Fe2Ni3Al5 (C2/m)

The starting structure is that of NiAl (Pm-3m), with 2/5 of the Ni replaced by Fe in one ordered arrangement.

Method
Structure relaxed by PBEsol in the program VASP. Relaxed separately: the machine-learned potential PET-OMat-S.

Computing times, on virtual CPUs of a shared server
Method | k-points | One run
PBEsol (VASP) | 8×8×7 | 2.8 min on 2 CPUs
PET-OMat-S | n/a | under 1 s on 1 CPU
One run is the wall time to compute the 10-atom cell from scratch, at fixed geometry with those k-points, plus any analysis of its bands, orbitals and charges, which differs between methods.

The density of states is a broadened average over interpolated bands, and can be 20% or more from the value at the Fermi level itself. The properties listed below are for a state with no moment on Fe or Ni.

Properties
Property | PBEsol | PET-OMat-S
Formation energy (eV/atom) | −0.565 | −0.531
Volume per atom (Å³) | 11.58 | 11.88
Bulk modulus (GPa) | n/a | 165
Density of states at E_F (states/eV per atom) | 0.50 | n/a

It has no band gap in PBEsol, and the states at the Fermi level are mainly Fe d and Ni d. The force field EAM disagrees on the bulk modulus, giving 74 GPa.

Stability
At 0 K, PET-OMat-S finds no imaginary vibration in a supercell of 80 atoms.

Structure
{"space_group": "C2/m (No. 12)", "abc_angstrom": [12.465, 3.96, 4.939], "angles": [90, 108.21, 90], "sites": [["Al", "4i", 0.801, 0, 0.198], ["Al", "4i", 0.5987, 0, 0.3968], ["Al", "2a", 0, 0, 0], ["Fe", "4i", 0.4014, 0, 0.101], ["Ni", "4i", 0.205, 0, 0.2976], ["Ni", "2c", 0, 0, 0.5]]}